Relaxed structures: BaRh2As2

Films of BaRh2As2 with (101) faces were cut to different thicknesses. Each has the bulk's composition, and bare surfaces. Indices refer to the conventional cell of the ordered crystal (I4/mmm). The in-plane lattice was held at the bulk's, and all atoms relaxed.

BaRh2As2 (I4/mmm), relaxed in rev-vdW-DF2 (CP2K):
{"group": "I4/mmm", "cell": {"a": 4.085, "c": 13.043}, "sites": [["As", "4e", 0, 0, 0.3582], ["Ba", "2a", 0, 0, 0], ["Rh", "4d", 0, 0.5, 0.25]]}

The (101) surface of BaRh2As2 (I4/mmm), 3.8 Å film, relaxed in r2SCAN (VASP):
5
Lattice="7.1187 0.0152 0 -1.1624 3.8834 0 0 0 15.7433" pbc="T T F"
As 0.484 2.26 6.581
Rh 2.143 0.642 6.979
Ba 4.785 3.548 7.872
Rh 1.47 2.556 8.764
As 3.129 0.937 9.162

The (101) surface of BaRh2As2 (I4/mmm), 3.8 Å film, relaxed in PBEsol (GPAW):
5
Lattice="7.0145 -0.0064 0 -1.1572 3.8659 0 0 0 15.7433" pbc="T T F"
As 0.468 2.246 6.559
Rh 2.129 0.637 6.981
Ba 4.704 3.514 7.872
Rh 1.421 2.532 8.762
As 3.083 0.923 9.185

The (101) surface of BaRh2As2 (I4/mmm), 3.8 Å film, relaxed in rev-vdW-DF2 (CP2K):
5
Lattice="7.1314 0.0022 0 -1.1717 3.9144 0 0 0 15.7433" pbc="T T F"
As 0.484 2.277 6.508
Rh 2.172 0.65 6.99
Ba 4.787 3.565 7.872
Rh 1.442 2.564 8.754
As 3.13 0.937 9.236

The (101) surface of BaRh2As2 (I4/mmm), 7.7 Å film, relaxed in r2SCAN (VASP):
10
Lattice="7.1187 0.0152 0 -1.1624 3.8834 0 0 0 19.5758" pbc="T T F"
As 1.576 2.587 6.475
Rh 2.966 0.888 7.318
Ba 5.03 3.621 7.348
Rh 1.474 2.557 8.975
As 3.119 0.934 9.682
As 6.441 1.928 9.894
Rh 0.968 0.29 10.601
Ba 3.368 3.124 12.228
Rh -0.524 1.959 12.258
As 0.865 0.259 13.101

The (101) surface of BaRh2As2 (I4/mmm), 7.7 Å film, relaxed in PBEsol (GPAW):
10
Lattice="7.0145 -0.0064 0 -1.1572 3.8659 0 0 0 19.5758" pbc="T T F"
As 1.507 2.557 6.486
Rh 2.925 0.876 7.32
Ba 4.99 3.6 7.348
Rh 1.447 2.539 8.981
As 3.115 0.932 9.686
As 6.297 1.885 9.89
Rh 0.95 0.284 10.595
Ba 3.264 3.083 12.228
Rh -0.528 1.948 12.256
As 0.89 0.266 13.09

The (101) surface of BaRh2As2 (I4/mmm), 7.7 Å film, relaxed in rev-vdW-DF2 (CP2K):
10
Lattice="7.1314 0.0022 0 -1.1717 3.9144 0 0 0 19.5758" pbc="T T F"
As 1.498 2.581 6.427
Rh 2.929 0.877 7.291
Ba 5.027 3.637 7.324
Rh 1.462 2.57 8.968
As 3.167 0.948 9.685
As 6.405 1.917 9.891
Rh 0.978 0.293 10.607
Rh -0.489 1.986 12.285
Ba 3.373 3.142 12.252
As 0.942 0.282 13.149

The (101) surface of BaRh2As2 (I4/mmm), 11.5 Å film, relaxed in r2SCAN (VASP):
15
Lattice="7.1187 0.0152 0 -1.1624 3.8834 0 0 0 23.4083" pbc="T T F"
As 0.828 2.363 6.414
Rh 2.403 0.719 7.046
Ba 5.027 3.62 7.49
Rh 1.318 2.51 8.88
As 3.109 0.931 9.276
As -0.566 1.946 10.268
Rh 1.233 0.369 10.763
Ba 3.613 3.197 11.704
Rh 0.037 2.127 12.645
As 1.836 0.549 13.14
As 5.28 1.581 14.133
Rh 5.908 3.884 14.528
Ba 2.199 2.774 15.918
Rh 5.986 1.792 16.362
As 0.442 0.132 16.995

The (101) surface of BaRh2As2 (I4/mmm), 11.5 Å film, relaxed in PBEsol (GPAW):
15
Lattice="7.0145 -0.0064 0 -1.1572 3.8659 0 0 0 23.4083" pbc="T T F"
As 0.842 2.358 6.434
Rh 2.431 0.728 7.069
Ba 4.965 3.592 7.524
Rh 1.315 2.5 8.892
As 3.114 0.932 9.312
As 6.426 1.923 10.26
Rh 1.218 0.364 10.768
Ba 3.551 3.169 11.704
Rh 0.026 2.114 12.64
As 1.833 0.549 13.148
As 5.144 1.54 14.097
Rh 5.787 3.838 14.516
Ba 2.137 2.746 15.885
Rh 5.827 1.744 16.34
As 0.401 0.12 16.975

The (101) surface of BaRh2As2 (I4/mmm), 11.5 Å film, relaxed in rev-vdW-DF2 (CP2K):
15
Lattice="7.1314 0.0022 0 -1.1717 3.9144 0 0 0 23.4083" pbc="T T F"
As 0.872 2.394 6.353
Rh 2.474 0.741 7.029
Ba 5.032 3.639 7.46
Rh 1.327 2.53 8.86
As 3.165 0.947 9.301
As 6.521 1.952 10.236
Rh 1.229 0.368 10.759
Ba 3.614 3.214 11.704
Rh 0.039 2.144 12.649
As 1.878 0.562 13.173
As 5.234 1.567 14.107
Rh 5.9 3.899 14.549
Ba 2.195 2.79 15.949
Rh 5.925 1.773 16.379
As 0.396 0.118 17.055
